Computed properties of Sr4AgAs (P2/m)

Sr4AgAs was built from Ba4AuAs (P2/m) by replacing Au by Ag, then replacing Ba by Sr.

Method
The geometry is from rVV10 (our DFT code, 420 eV cutoff) under symmetry constraints. Single-point runs followed with r2SCAN+SOC (VASP). Values from the hybrid HSE06+D3(BJ) (our DFT code) and r2SCAN+D3(BJ) (our DFT code) follow a separate relaxation.

Computing times, on virtual CPUs of a shared AMD EPYC server
Method | k-points | One run
rVV10 (our DFT code) | 5×8×5 | 66 s on 1 CPU
r2SCAN+D3(BJ) (our DFT code) | 5×8×5 | 58 s on 1 CPU
r2SCAN+SOC (VASP) | 5×8×5 | not given
HISS (our DFT code) | 4×7×4 | 72 s on 4 CPUs
HSE06+D3(BJ) (our DFT code) | 4×7×4 | 56 s on 4 CPUs
One run is the wall time to compute the 6-atom cell from scratch, at fixed geometry with those k-points, plus any analysis of its bands, orbitals and charges, which differs between methods.

HSE06+D3(BJ) (our DFT code): In tests on layered crystals, this functional made a layer's own lattice about 1% too small, and put the layers about 3% too close. HSE06+D3(BJ) tends to make a metal's bands too wide and its moments too large, so a GGA is often nearer to measurement. The density of states is a broadened average over interpolated bands, and can be 20% or more from the value at the Fermi level itself. The geometry comes from the rVV10 functional, which tends to make lattice constants too large, by up to about 3%.

Structure
The crystal is monoclinic (P2/m). Its primitive cell in POSCAR format:
Sr4AgAs
1.0
7.5959 0 0.0466
0 4.5373 0
-2.6028 0 7.2995
As Sr Ag
1 4 1
Direct
0 0.5 0.5
0.2479 0 0.7344
0.7521 0 0.2656
0.2531 0.5 0.2583
0.7469 0.5 0.7417
0 0 0

Properties
Property | rVV10 | HSE06+D3(BJ) | r2SCAN+SOC | r2SCAN+D3(BJ)
Formation energy (eV/atom) | −0.492 | −0.472 | n/a | −0.545
Volume per atom (Å³) | 42.02 | 40.13 | n/a | 41.86
Bulk modulus (GPa) | 18 | 20 | n/a | 19
Density of states at E_F (states/eV per atom) | 0.66 | 0.41 | 0.57 | 0.57
Shear modulus (GPa) | 7 | 8 | n/a | 8
Debye temperature from elasticity (K) | 135 | 140 | n/a | 144

It has no band gap in rVV10. It has none in HISS or HSE06+D3(BJ) either. Local-orbital vdW-DF2 in the program SIESTA has no result, as it relaxes the crystal to another structure.

Stability
At 0 K, rVV10 finds no imaginary vibration at the zone centre.